Crystal record: IrPtCu (P4/nmm)

IrPtCu was built from CoPtCu (P4/nmm) by replacing Co by Ir.

How was it computed?
We optimised the atoms and lattice with plane-wave r2SCAN in our DFT code, keeping the symmetry. For comparison we relaxed it with the hybrid HSE06 (our DFT code) and PBEsol (our DFT code).

Computing times, on virtual CPUs of a shared AMD EPYC server
Method | k-points | One run
r2SCAN (our DFT code) | 13×13×4 | 47 s on 1 CPU
r2SCAN (VASP) | 13×13×4 | not given
PBEsol (our DFT code) | 13×13×4 | 40 s on 1 CPU
r2SCAN (our DFT code, second run) | 13×13×4 | 1.7 min on 1 CPU
r2SCAN-L (VASP) | 13×13×4 | not given
HSE06 (our DFT code) | 11×11×3 | 58 s on 4 CPUs
One run is the wall time to compute the 6-atom cell from scratch, at fixed geometry with those k-points, plus any analysis of its bands, orbitals and charges, which differs between methods.

HSE06 tends to make a metal's bands too wide and its moments too large, so a GGA is often nearer to measurement. The density of states is a broadened average over interpolated bands, and can be 20% or more from the value at the Fermi level itself.

What does the calculation predict?
Formation energy (eV/atom): r2SCAN gives −0.054, HSE06 gives −0.080, PBEsol gives −0.045
Volume per atom (Å³): r2SCAN gives 13.68, HSE06 gives 13.69, PBEsol gives 13.50
Bulk modulus (GPa): HSE06 gives 237, PBEsol gives 262
Density of states at E_F (states/eV per atom): r2SCAN gives 0.60, HSE06 gives 0.41, PBEsol gives 0.63
Shear modulus (GPa): HSE06 gives 122, PBEsol gives 128
Debye temperature from elasticity (K): HSE06 gives 359, PBEsol gives 367

It has no band gap in r2SCAN, and the states at the Fermi level are mainly Ir d and Pt d. It has none in HSE06 either. The hybrid HISS in our DFT code has no result, as it relaxes the parent to another structure.

What is known of its stability?
At 0 K, r2SCAN finds no imaginary vibration at the zone centre.

Where are the atoms?
{"space_group": "P4/nmm (No. 129, origin choice 1)", "abc_angstrom": [2.735, 2.735, 10.973], "angles": [90, 90, 90], "sites": [["Ir", "2c", 0.5, 0, 0.0826], ["Cu", "2c", 0.5, 0, 0.4287], ["Pt", "2c", 0, 0.5, 0.2642]]}